Orthorhombic Ti2MoPd3Ge3 from first principles

The starting structure is that of TiPdGe (P-62m), with 1/3 of the Ti replaced by Mo in one ordered arrangement.

The DFT code relaxed the cell in r2SCAN, with the DFT code's soft PAW datasets, plane waves to 500 eV, Gaussian smearing of 0.1 eV. A copy was also relaxed with the hybrid HSE06 and PBEsol.

Computing times, on virtual CPUs of a shared AMD EPYC server
Method | k-points | One run
r2SCAN | 9×6×6 | 2.3 min on 1 CPU
PBEsol | 9×6×6 | 69 s on 1 CPU
r2SCAN+SOC | 9×6×6 | 3.3 min on 16 CPUs
HSE03 | 9×6×6 | 86 s on 8 CPUs
HSE06 | 9×6×6 | 91 s on 8 CPUs
PBEsol+DMFT (w2dynamics) | 10×6×6 | not given
One run is the wall time to compute the 9-atom cell from scratch, at fixed geometry with those k-points, plus any analysis of its bands, orbitals and charges, which differs between methods. DMFT's k-points and times are for primitive cells, which can have fewer atoms, and one run covers its bands and all the iterations of its loop.

HSE06 tends to make a metal's bands too wide and its moments too large, so a GGA is often nearer to measurement. The density of states is a broadened average over interpolated bands, and can be 20% or more from the value at the Fermi level itself.

The crystal is orthorhombic (Amm2). Its primitive cell in JSON:
{"lattice_angstrom": [[3.7666, 0.0, 0.0], [0.0, 5.6167, 3.277], [0.0, -5.6167, 3.277]], "species": ["Ti", "Ti", "Ge", "Ge", "Ge", "Mo", "Pd", "Pd", "Pd"], "fractional": [[0.0, 0.4156, 0.0061], [0.0, 0.0061, 0.4156], [0.5, 0.3455, 0.6622], [0.0, 0.9836, 0.9836], [0.5, 0.6622, 0.3455], [0.0, 0.5882, 0.5882], [0.5, 0.0135, 0.7407], [0.5, 0.2446, 0.2446], [0.5, 0.7407, 0.0135]]}

Property | Method and value
Formation energy (eV/atom) | r2SCAN gives −0.511, HSE06 gives −0.587, PBEsol gives −0.566
Volume per atom (Å³) | r2SCAN gives 15.41, HSE06 gives 15.28, PBEsol gives 15.12
Bulk modulus (GPa) | PBEsol gives 183
Density of states at E_F (states/eV per atom) | r2SCAN gives 0.71, HSE06 gives 0.48, PBEsol gives 0.76
Shear modulus (GPa) | PBEsol gives 77

It has no band gap in r2SCAN, and the states at the Fermi level are mainly Ti d and Mo d. It has none in HSE03 or HSE06 either. Dynamical mean-field theory (PBEsol+DMFT in w2dynamics; U = 3.2 eV and J = 0.53 eV on Mo d; U = 5.1 eV and J = 0.7 eV on Pd d; U = 3.7 eV and J = 0.57 eV on Ti d) describes the paramagnet at 600 K. Such results depend on U and J. The paramagnet is a Fermi liquid. It has a mass enhancement of 1.2 and no large unscreened d moment.

At 0 K, r2SCAN finds no imaginary vibration in a supercell of 144 atoms.